Relaxed structures: Fe3Co2Al3

Hydrostatic pressure was applied to Fe3Co2Al3. The atoms and the lattice relaxed at each pressure.

Fe3Co2Al3 (R3m), at 3 GPa, spin-polarized, relaxed in PBEsol (VASP):
{"group": "R3m", "cell": {"a": 3.954, "c": 19.441}, "sites": [["Al", "3a", 0, 0, 0.3734], ["Al", "3a", 0, 0, 0.623], ["Al", "3a", 0, 0, 0.8726], ["Co", "3a", 0, 0, 0.2472], ["Co", "3a", 0, 0, 0.7489], ["Fe", "3a", 0, 0, 0.0005], ["Fe", "3a", 0, 0, 0.1227], ["Fe", "3a", 0, 0, 0.4963]]}

Fe3Co2Al3 (R3m), at 6 GPa, spin-polarized, relaxed in PBEsol (VASP):
{"group": "R3m", "cell": {"a": 3.936, "c": 19.351}, "sites": [["Al", "3a", 0, 0, 0.1273], ["Al", "3a", 0, 0, 0.377], ["Al", "3a", 0, 0, 0.6267], ["Co", "3a", 0, 0, 0.2511], ["Co", "3a", 0, 0, 0.7528], ["Fe", "3a", 0, 0, 0.5038], ["Fe", "3a", 0, 0, 0.8772], ["Fe", "3a", 0, 0, 0.9996]]}

Fe3Co2Al3 (R3m), at 9 GPa, spin-polarized, relaxed in PBEsol (VASP):
{"group": "R3m", "cell": {"a": 3.92, "c": 19.267}, "sites": [["Al", "3a", 0, 0, 0.3733], ["Al", "3a", 0, 0, 0.623], ["Al", "3a", 0, 0, 0.8728], ["Co", "3a", 0, 0, 0.2472], ["Co", "3a", 0, 0, 0.7489], ["Fe", "3a", 0, 0, 0.0004], ["Fe", "3a", 0, 0, 0.1228], ["Fe", "3a", 0, 0, 0.4962]]}

Fe3Co2Al3 (R3m), at 12 GPa, spin-polarized, relaxed in PBEsol (VASP):
{"group": "R3m", "cell": {"a": 3.905, "c": 19.188}, "sites": [["Al", "3a", 0, 0, 0.3732], ["Al", "3a", 0, 0, 0.623], ["Al", "3a", 0, 0, 0.8728], ["Co", "3a", 0, 0, 0.2472], ["Co", "3a", 0, 0, 0.7489], ["Fe", "3a", 0, 0, 0.0004], ["Fe", "3a", 0, 0, 0.1228], ["Fe", "3a", 0, 0, 0.4962]]}
